Relaxed structures: ScTiSi

Films of ScTiSi with (001) faces were cut to different thicknesses. Each has the bulk's composition, and bare surfaces. Indices refer to the conventional cell of the ordered crystal (P4/nmm). The in-plane lattice was held at the bulk's, and all atoms relaxed.

ScTiSi (P4/nmm), relaxed in optPBE-vdW (VASP):
{"group": "P4/nmm", "origin": 2, "cell": {"a": 3.888, "c": 7.242}, "sites": [["Sc", "2c", 0.25, 0.25, 0.6549], ["Si", "2c", 0.25, 0.25, 0.2592], ["Ti", "2a", 0.25, 0.75, 0]]}

ScTiSi (P4/nmm), relaxed in vdW-DF-cx (SIESTA):
{"group": "P4/nmm", "origin": 2, "cell": {"a": 3.851, "c": 7.206}, "sites": [["Sc", "2c", 0.25, 0.25, 0.6548], ["Si", "2c", 0.25, 0.25, 0.2597], ["Ti", "2a", 0.25, 0.75, 0]]}

The (001) surface of ScTiSi (P4/nmm), 7.2 Å film, relaxed in r2SCAN (VASP):
6
Lattice="3.8878 0 0 0 3.8878 0 0 0 17.963" pbc="T T F"
Sc 0 1.944 6.56
Si 1.944 0 7.097
Ti 0 0 8.982
Ti 1.944 1.944 8.982
Si 0 1.944 10.866
Sc 1.944 0 11.403

The (001) surface of ScTiSi (P4/nmm), 7.2 Å film, relaxed in PBEsol (VASP):
6
Lattice="3.8365 0 0 0 3.8365 0 0 0 17.963" pbc="T T F"
Sc 0 1.918 6.568
Si 1.918 0 7.108
Ti 0 0 8.982
Ti 1.918 1.918 8.982
Si 0 1.918 10.855
Sc 1.918 0 11.395

The (001) surface of ScTiSi (P4/nmm), 7.2 Å film, relaxed in optPBE-vdW (VASP):
6
Lattice="3.8884 0 0 0 3.8884 0 0 0 17.963" pbc="T T F"
Sc 0 1.944 6.549
Si 1.944 0 7.075
Ti 0 0 8.982
Ti 1.944 1.944 8.982
Si 0 1.944 10.888
Sc 1.944 0 11.414

The (001) surface of ScTiSi (P4/nmm), 7.2 Å film, relaxed in vdW-DF-cx (SIESTA):
6
Lattice="3.8513 0 0 0 3.8513 0 0 0 17.963" pbc="T T F"
Sc 0 1.926 6.569
Si 1.926 0 7.072
Ti 0 0 8.982
Ti 1.926 1.926 8.982
Si 0 1.926 10.891
Sc 1.926 0 11.394

The (001) surface of ScTiSi (P4/nmm), 14.3 Å film, relaxed in r2SCAN (VASP):
12
Lattice="3.8878 0 0 0 3.8878 0 0 0 25.1365" pbc="T T F"
Sc 0 1.944 6.539
Si 1.944 0 7.082
Ti 0 0 8.956
Ti 1.944 1.944 8.956
Si 0 1.944 10.816
Sc 1.944 0 11.449
Sc 0 1.944 13.688
Si 1.944 0 14.321
Ti 0 0 16.181
Ti 1.944 1.944 16.181
Si 0 1.944 18.054
Sc 1.944 0 18.598

The (001) surface of ScTiSi (P4/nmm), 14.3 Å film, relaxed in PBEsol (VASP):
12
Lattice="3.8365 0 0 0 3.8365 0 0 0 25.1365" pbc="T T F"
Sc 0 1.918 6.566
Si 1.918 0 7.111
Ti 0 0 8.974
Ti 1.918 1.918 8.974
Si 0 1.918 10.831
Sc 1.918 0 11.469
Sc 0 1.918 13.667
Si 1.918 0 14.306
Ti 0 0 16.162
Ti 1.918 1.918 16.162
Si 0 1.918 18.026
Sc 1.918 0 18.571

The (001) surface of ScTiSi (P4/nmm), 14.3 Å film, relaxed in optPBE-vdW (VASP):
12
Lattice="3.8884 0 0 0 3.8884 0 0 0 25.1365" pbc="T T F"
Sc 0 1.944 6.512
Si 1.944 0 7.044
Ti 0 0 8.94
Ti 1.944 1.944 8.94
Si 0 1.944 10.826
Sc 1.944 0 11.452
Sc 0 1.944 13.685
Si 1.944 0 14.31
Ti 0 0 16.197
Ti 1.944 1.944 16.197
Si 0 1.944 18.092
Sc 1.944 0 18.624

The (001) surface of ScTiSi (P4/nmm), 14.3 Å film, relaxed in vdW-DF-cx (SIESTA):
12
Lattice="3.8513 0 0 0 3.8513 0 0 0 25.1365" pbc="T T F"
Sc 0 1.926 6.554
Si 1.926 0 7.064
Ti 0 0 8.963
Ti 1.926 1.926 8.963
Si 0 1.926 10.841
Sc 1.926 0 11.458
Sc 0 1.926 13.678
Si 1.926 0 14.295
Ti 0 0 16.174
Ti 1.926 1.926 16.174
Si 0 1.926 18.072
Sc 1.926 0 18.583

The (001) surface of ScTiSi (P4/nmm), 21.5 Å film, relaxed in r2SCAN (VASP):
18
Lattice="3.8878 0 0 0 3.8878 0 0 0 32.3099" pbc="T T F"
Sc 0 1.944 6.521
Si 1.944 0 7.064
Ti 0 0 8.938
Ti 1.944 1.944 8.938
Si 0 1.944 10.799
Sc 1.944 0 11.431
Sc 0 1.944 13.67
Si 1.944 0 14.306
Ti 0 0 16.155
Ti 1.944 1.944 16.155
Si 0 1.944 18.004
Sc 1.944 0 18.64
Sc 0 1.944 20.879
Si 1.944 0 21.511
Ti 0 0 23.372
Ti 1.944 1.944 23.372
Si 0 1.944 25.246
Sc 1.944 0 25.789

The (001) surface of ScTiSi (P4/nmm), 21.5 Å film, relaxed in PBEsol (VASP):
18
Lattice="3.8365 0 0 0 3.8365 0 0 0 32.3099" pbc="T T F"
Sc 0 1.918 6.564
Si 1.918 0 7.109
Ti 0 0 8.972
Ti 1.918 1.918 8.972
Si 0 1.918 10.829
Sc 1.918 0 11.464
Sc 0 1.918 13.671
Si 1.918 0 14.308
Ti 0 0 16.155
Ti 1.918 1.918 16.155
Si 0 1.918 18.002
Sc 1.918 0 18.639
Sc 0 1.918 20.846
Si 1.918 0 21.481
Ti 0 0 23.338
Ti 1.918 1.918 23.338
Si 0 1.918 25.201
Sc 1.918 0 25.746

The (001) surface of ScTiSi (P4/nmm), 21.5 Å film, relaxed in optPBE-vdW (VASP):
18
Lattice="3.8884 0 0 0 3.8884 0 0 0 32.3099" pbc="T T F"
Sc 0 1.944 6.478
Si 1.944 0 7.01
Ti 0 0 8.906
Ti 1.944 1.944 8.906
Si 0 1.944 10.793
Sc 1.944 0 11.417
Sc 0 1.944 13.656
Si 1.944 0 14.28
Ti 0 0 16.155
Ti 1.944 1.944 16.155
Si 0 1.944 18.03
Sc 1.944 0 18.654
Sc 0 1.944 20.893
Si 1.944 0 21.517
Ti 0 0 23.404
Ti 1.944 1.944 23.404
Si 0 1.944 25.299
Sc 1.944 0 25.832

The (001) surface of ScTiSi (P4/nmm), 21.5 Å film, relaxed in vdW-DF-cx (SIESTA):
18
Lattice="3.8513 0 0 0 3.8513 0 0 0 32.3099" pbc="T T F"
Sc 0 1.926 6.539
Si 1.926 0 7.049
Ti 0 0 8.948
Ti 1.926 1.926 8.948
Si 0 1.926 10.827
Sc 1.926 0 11.443
Sc 0 1.926 13.667
Si 1.926 0 14.286
Ti 0 0 16.155
Ti 1.926 1.926 16.155
Si 0 1.926 18.024
Sc 1.926 0 18.643
Sc 0 1.926 20.867
Si 1.926 0 21.483
Ti 0 0 23.362
Ti 1.926 1.926 23.362
Si 0 1.926 25.261
Sc 1.926 0 25.771
